Crystal record: CdNiSn2N4 (P2221)

CdNiSn2N4 was modelled from ZnSnN2 (I-42d) by replacing Zn by Ni, then making a 2 + 2 superlattice of Ni and Cd (001) planes (on the ordered crystal's own axes).

How was it computed?
Structure relaxed by r2SCAN in the program VASP. Relaxed separately: PBEsol (VASP).

Computing times, on virtual CPUs of a shared Intel Xeon server
Method | k-points | One run
r2SCAN (VASP) | 6×6×3 | not given
PBEsol (VASP) | 6×6×3 | not given
HSE06 (VASP) | 4×4×2 | not given
PBEsol+DMFT (w2dynamics) | 8×8×4 | 32 min on 8 CPUs
One run is the wall time to compute the 16-atom cell from scratch, at fixed geometry with those k-points, plus any analysis of its bands, orbitals and charges, which differs between methods. DMFT's k-points and times are for primitive cells, which can have fewer atoms, and one run covers its bands and all the iterations of its loop.

r2SCAN tends to overstate a metal's moments. Optical values are for the mean permittivity over polarisations, from direct transitions, broadened by 0.1 eV or more, and lack excitons, local fields and phonons. They have a k-mesh of their own (8×8×4), which can leave them a few per cent off. Where d or f shells are partly filled, semilocal DFT can put their empty levels several eV too low, or make an insulator a metal, and the spectrum is then far off. Bulk CdNiSn2N4 (2 + 2 superlattice) was computed with parallel spins. At its relaxed geometry under PBEsol, one antiparallel start ends within 15 meV per magnetic atom, so the true order is left open. That test may not hold for r2SCAN, which finds much larger moments.

Where are the atoms?
The crystal is orthorhombic (P2221). Its primitive cell in fractional coordinates:
a, b, c = 4.977, 4.864, 9.543 Å; α, β, γ = 90°, 90°, 90°
N 0.75 0.7804 0.375
N 0.25 0.2403 0.875
N 0.2658 0.7653 0.1078
N 0.7658 0.2347 0.6422
N 0.25 0.2196 0.375
N 0.75 0.7597 0.875
N 0.7342 0.2347 0.1078
N 0.2342 0.7653 0.6422
Cd 0 0.5 0.2414
Cd 0.5 0.5 0.5086
Ni 0.5 0 0.7522
Ni 0 0 0.9978
Sn 0.5 0 0.2426
Sn 0 0.5 0.7593
Sn 0.5 0.5 0.9907
Sn 0 0 0.5074

What does the calculation predict?
Formation energy (eV/atom): r2SCAN gives 0.204, PBEsol gives 0.271
Spin moment per atom (μB): r2SCAN gives 0.25, PBEsol gives 0.24
Volume per atom (Å³): r2SCAN gives 14.44, PBEsol gives 14.14
Reflectance at 589 nm (%): r2SCAN gives 23.9, PBEsol gives 25.4

It has no band gap in r2SCAN, and the states at the Fermi level are mainly Ni d and N p. Dynamical mean-field theory (PBEsol+DMFT in w2dynamics; U = 8.9 eV and J = 0.93 eV on Ni d; a static U of 6 eV on N p) describes the paramagnet at 600 K. Such results depend on U and J, and a gap is typically 0.6 eV off. The paramagnet is an insulator, whose gap is set by a wide band with few states. It has a gap of about 0.3 eV and unscreened d moments of up to 1.9 μB.

What is known of its stability?
At 0 K, the machine-learned potential SevenNet-l3i5 finds no imaginary vibration in a supercell of 64 atoms. In r2SCAN it is unstable against its elements.